Relaxed structures: Ca3TaO6

Biaxial strain was applied to Ca3TaO6 in the (100) plane. Positive strain is tensile. Indices refer to the conventional cell of the ordered crystal (C2/m). The atoms and the rest of the lattice relaxed, so that the only stress is the imposed one.

Ca3TaO6 (C2/m), unstable to distortion according to a learned potential, relaxed in PBEsol (VASP):
{"group": "C2/m", "cell": {"a": 9.849, "b": 5.795, "c": 5.676, "beta": 123.7}, "sites": [["Ca", "2a", 0, 0, 0], ["Ca", "4i", 0.2474, 0, 0.7093], ["O", "4i", 0.222, 0.5, 0.8601], ["O", "8j", 0.0767, 0.2626, 0.3478], ["Ta", "2d", 0, 0.5, 0.5]]}

Ca3TaO6 (C2/m), unstable to distortion according to a learned potential, relaxed in AM05 (SIESTA):
{"group": "C2/m", "cell": {"a": 9.866, "b": 5.79, "c": 5.698, "beta": 123.6}, "sites": [["Ca", "2a", 0, 0, 0], ["Ca", "4i", 0.2469, 0, 0.7104], ["O", "4i", 0.2215, 0.5, 0.8565], ["O", "8j", 0.0758, 0.2625, 0.3475], ["Ta", "2d", 0, 0.5, 0.5]]}

Ca3TaO6 (C2/m), +1.5% biaxial strain in the (100) plane, relaxed in r2SCAN (VASP):
{"group": "C2/m", "cell": {"a": 9.886, "b": 5.911, "c": 5.795, "beta": 124.84}, "sites": [["Ca", "2a", 0, 0, 0], ["Ca", "4i", 0.2478, 0, 0.7118], ["O", "4i", 0.2233, 0.5, 0.8606], ["O", "8j", 0.0747, 0.265, 0.3483], ["Ta", "2d", 0, 0.5, 0.5]]}

Ca3TaO6 (C2/m), +1.5% biaxial strain in the (100) plane, relaxed in PBEsol (VASP):
{"group": "C2/m", "cell": {"a": 9.817, "b": 5.882, "c": 5.761, "beta": 124.78}, "sites": [["Ca", "2a", 0, 0, 0], ["Ca", "4i", 0.2478, 0, 0.7107], ["O", "4i", 0.2237, 0.5, 0.8632], ["O", "8j", 0.076, 0.2641, 0.3487], ["Ta", "2d", 0, 0.5, 0.5]]}

Ca3TaO6 (C2/m), +1.5% biaxial strain in the (100) plane, relaxed in AM05 (SIESTA):
{"group": "C2/m", "cell": {"a": 9.843, "b": 5.877, "c": 5.784, "beta": 124.66}, "sites": [["Ca", "2a", 0, 0, 0], ["Ca", "4i", 0.2473, 0, 0.7113], ["O", "4i", 0.2231, 0.5, 0.8599], ["O", "8j", 0.0751, 0.2642, 0.3484], ["Ta", "2d", 0, 0.5, 0.5]]}

Ca3TaO6 (C2/m), +3% biaxial strain in the (100) plane, relaxed in r2SCAN (VASP):
{"group": "C2/m", "cell": {"a": 9.87, "b": 5.999, "c": 5.881, "beta": 125.84}, "sites": [["Ca", "2a", 0, 0, 0], ["Ca", "4i", 0.2481, 0, 0.713], ["O", "4i", 0.2248, 0.5, 0.8635], ["O", "8j", 0.0742, 0.2666, 0.3496], ["Ta", "2d", 0, 0.5, 0.5]]}

Ca3TaO6 (C2/m), +3% biaxial strain in the (100) plane, relaxed in PBEsol (VASP):
{"group": "C2/m", "cell": {"a": 9.799, "b": 5.969, "c": 5.846, "beta": 125.79}, "sites": [["Ca", "2a", 0, 0, 0], ["Ca", "4i", 0.2481, 0, 0.7116], ["O", "4i", 0.2253, 0.5, 0.8663], ["O", "8j", 0.0755, 0.2657, 0.35], ["Ta", "2d", 0, 0.5, 0.5]]}

Ca3TaO6 (C2/m), +3% biaxial strain in the (100) plane, relaxed in AM05 (SIESTA):
{"group": "C2/m", "cell": {"a": 9.828, "b": 5.964, "c": 5.87, "beta": 125.62}, "sites": [["Ca", "2a", 0, 0, 0], ["Ca", "4i", 0.2476, 0, 0.7119], ["O", "4i", 0.2244, 0.5, 0.8629], ["O", "8j", 0.0746, 0.2658, 0.3497], ["Ta", "2d", 0, 0.5, 0.5]]}

Ca3TaO6 (C2/m), +4.5% biaxial strain in the (100) plane, relaxed in r2SCAN (VASP):
{"group": "C2/m", "cell": {"a": 9.868, "b": 6.086, "c": 5.967, "beta": 126.78}, "sites": [["Ca", "2a", 0, 0, 0], ["Ca", "4i", 0.2484, 0, 0.7136], ["O", "4i", 0.2261, 0.5, 0.8663], ["O", "8j", 0.0738, 0.2682, 0.3512], ["Ta", "2d", 0, 0.5, 0.5]]}

Ca3TaO6 (C2/m), +4.5% biaxial strain in the (100) plane, relaxed in PBEsol (VASP):
{"group": "C2/m", "cell": {"a": 9.794, "b": 6.056, "c": 5.931, "beta": 126.75}, "sites": [["Ca", "2a", 0, 0, 0], ["Ca", "4i", 0.2484, 0, 0.7123], ["O", "4i", 0.2266, 0.5, 0.8694], ["O", "8j", 0.0752, 0.2673, 0.3516], ["Ta", "2d", 0, 0.5, 0.5]]}

Ca3TaO6 (C2/m), +4.5% biaxial strain in the (100) plane, relaxed in AM05 (SIESTA):
{"group": "C2/m", "cell": {"a": 9.82, "b": 6.051, "c": 5.955, "beta": 126.51}, "sites": [["Ca", "2a", 0, 0, 0], ["Ca", "4i", 0.2477, 0, 0.7121], ["O", "4i", 0.2254, 0.5, 0.8659], ["O", "8j", 0.0745, 0.2675, 0.3515], ["Ta", "2d", 0, 0.5, 0.5]]}

Ca3TaO6 (C2/m), +4.5% biaxial strain in the (100) plane, other dimensions held, relaxed in r2SCAN (VASP):
{"group": "C2/m", "cell": {"a": 10.054, "b": 6.086, "c": 5.966, "beta": 124.94}, "sites": [["Ca", "2a", 0, 0, 0], ["Ca", "4i", 0.2474, 0, 0.7069], ["O", "4i", 0.2197, 0.5, 0.8572], ["O", "8j", 0.075, 0.2682, 0.3528], ["Ta", "2d", 0, 0.5, 0.5]]}

Ca3TaO6 (C2/m), +4.5% biaxial strain in the (100) plane, other dimensions held, relaxed in PBEsol (VASP):
{"group": "C2/m", "cell": {"a": 9.988, "b": 6.056, "c": 5.931, "beta": 124.88}, "sites": [["Ca", "2a", 0, 0, 0], ["Ca", "4i", 0.2476, 0, 0.7056], ["O", "4i", 0.2198, 0.5, 0.8599], ["O", "8j", 0.0764, 0.2674, 0.3533], ["Ta", "2d", 0, 0.5, 0.5]]}

Ca3TaO6 (C2/m), +4.5% biaxial strain in the (100) plane, other dimensions held, relaxed in AM05 (SIESTA):
{"group": "C2/m", "cell": {"a": 10.004, "b": 6.051, "c": 5.955, "beta": 124.78}, "sites": [["Ca", "2a", 0, 0, 0], ["Ca", "4i", 0.2468, 0, 0.7053], ["O", "4i", 0.2194, 0.5, 0.8564], ["O", "8j", 0.0754, 0.2673, 0.3528], ["Ta", "2d", 0, 0.5, 0.5]]}
